Relaxed structures: Cu5AuSn2

The amount of As in Cu5AuSn2 was varied, by putting it in place of one Sn atom (site 2 of 2) in cells of 32 and 16 atoms. In each cell the atoms and the lattice relaxed.

As substituting for Sn (site 2 of 2) in Cu5AuSn2 (Amm2), 12.5% As, relaxed in r2SCAN (VASP):
{"group": "Cmm2", "cell": {"a": 8.562, "b": 11.387, "c": 9.791}, "sites": [["As", "2a", 0, 0, 0.6417], ["Au", "4c", 0.25, 0.25, 0.3464], ["Au", "4d", 0.2399, 0, 0.8352], ["Cu", "2a", 0, 0, 0.1447], ["Cu", "2b", 0, 0.5, 0.156], ["Cu", "4e", 0, 0.127, 0.4321], ["Cu", "4e", 0, 0.1291, 0.9266], ["Cu", "4e", 0, 0.2544, 0.6558], ["Cu", "4e", 0, 0.3749, 0.4283], ["Cu", "4e", 0, 0.3837, 0.927], ["Cu", "8f", 0.2465, 0.1346, 0.5851], ["Cu", "8f", 0.2497, 0.1134, 0.0779], ["Sn", "2b", 0, 0.5, 0.66], ["Sn", "4c", 0.25, 0.25, 0.8324], ["Sn", "4d", 0.2478, 0, 0.3288], ["Sn", "4e", 0, 0.2517, 0.1603]]}

As substituting for Sn (site 2 of 2) in Cu5AuSn2 (Amm2), 12.5% As, relaxed in PBEsol (GPAW):
{"group": "Cmm2", "cell": {"a": 8.587, "b": 11.336, "c": 9.653}, "sites": [["As", "2a", 0, 0, 0.6458], ["Au", "4c", 0.25, 0.25, 0.3421], ["Au", "4d", 0.2428, 0, 0.8343], ["Cu", "2a", 0, 0, 0.1485], ["Cu", "2b", 0, 0.5, 0.1593], ["Cu", "4e", 0, 0.1263, 0.9235], ["Cu", "4e", 0, 0.1276, 0.4307], ["Cu", "4e", 0, 0.2525, 0.6583], ["Cu", "4e", 0, 0.3735, 0.4266], ["Cu", "4e", 0, 0.3829, 0.9265], ["Cu", "8f", 0.2472, 0.1345, 0.5843], ["Cu", "8f", 0.2497, 0.1137, 0.0798], ["Sn", "2b", 0, 0.5, 0.6585], ["Sn", "4c", 0.25, 0.25, 0.8335], ["Sn", "4d", 0.2476, 0, 0.3322], ["Sn", "4e", 0, 0.2507, 0.1583]]}

As substituting for Sn (site 2 of 2) in Cu5AuSn2 (Amm2), 25% As, relaxed in r2SCAN (VASP) (doubtful):
16
Lattice="0 -5.694 0 4.2911 -2.847 4.8385 -4.2911 2.847 4.8385" pbc="T T T"
Cu 0 -4.255 0.786
Cu 0 -1.439 0.786
Cu 0 -2.847 3.207
As 0 0 3.372
Cu -2.131 -4.154 4.04
Cu 2.131 -4.154 4.04
Cu -2.131 -1.54 4.04
Cu 2.131 -1.54 4.04
Cu 0 -4.191 5.442
Cu 0 -1.503 5.442
Au -2.156 -2.847 6.402
Au 2.156 -2.847 6.402
Sn 2.078 -5.694 6.458
Sn -2.078 0 6.458
Sn 0 -2.847 8.179
Cu 0 0 8.322

As substituting for Sn (site 2 of 2) in Cu5AuSn2 (Amm2), 25% As, relaxed in PBEsol (GPAW):
16
Lattice="0 -5.6719 0 4.3086 -2.836 4.7638 -4.3086 2.836 4.7638" pbc="T T T"
Cu 0 -4.273 0.766
Cu 0 -1.399 0.766
Cu 0 -2.836 3.178
As 0 0 3.324
Cu -2.14 -4.137 3.972
Cu 2.14 -4.137 3.972
Cu -2.14 -1.535 3.972
Cu 2.14 -1.535 3.972
Cu 0 -4.186 5.405
Cu 0 -1.485 5.405
Sn 2.113 -5.672 6.335
Au -2.17 -2.836 6.328
Au 2.17 -2.836 6.328
Sn -2.113 0 6.335
Sn 0 -2.836 8.052
Cu 0 0 8.109
